Computed properties of Fe3AuNi8 (Pmmm)

Fe3AuNi8 was modelled from Fe3PtNi8 (Pmmm; itself made from Ni3Fe by substitution) by replacing Pt by Au.

Method
The geometry is from PBEsol (420 eV cutoff) under symmetry constraints. Values from the machine-learned potential SevenNet-l3i5 and r2SCAN follow a separate relaxation.

Computing times, on virtual CPUs of a shared Intel Xeon (Granite Rapids) server
Method | k-points | One run
PBEsol | 9×9×3 | 1.9 min on 6 CPUs
r2SCAN | 9×9×3 | 99 s on 8 CPUs
SevenNet-l3i5 | n/a | under 1 s on 1 CPU
One run is the wall time to compute the 12-atom cell from scratch, at fixed geometry with those k-points, plus any analysis of its bands, orbitals and charges, which differs between methods.

The density of states is a broadened average over interpolated bands, and can be 20% or more from the value at the Fermi level itself. The spins were started parallel, and another order may lie lower.

Structure
data_Fe3AuNi8
_symmetry_space_group_name_H-M 'Pmmm'
_symmetry_Int_Tables_number 47
_cell_length_a 3.535
_cell_length_b 3.569
_cell_length_c 10.674
_cell_angle_alpha 90
_cell_angle_beta 90
_cell_angle_gamma 90
loop_
_atom_site_label
_atom_site_fract_x
_atom_site_fract_y
_atom_site_fract_z
Fe1 0 0 0
Fe2 0 0 0.3185
Ni1 0 0.5 0.1606
Ni2 0.5 0.5 0
Ni3 0.5 0 0.1605
Ni4 0.5 0.5 0.3212
Ni5 0.5 0 0.5
Au1 0 0.5 0.5

Properties
Property | PBEsol | SevenNet-l3i5 | r2SCAN
Formation energy (eV/atom) | −0.028 | −0.029 | n/a
Spin moment per atom (μB) | 1.16 | n/a | 1.27
Volume per atom (Å³) | 11.22 | 11.71 | 11.46
Bulk modulus (GPa) | n/a | 191 | n/a
Density of states within 0.4 eV of E_F (states/eV per atom) | 0.91 | n/a | 0.67

It has no band gap in PBEsol, and the states at the Fermi level are mainly Ni d and Fe d.

Stability
At 0 K, SevenNet-l3i5 finds a vibration that is very soft or unstable.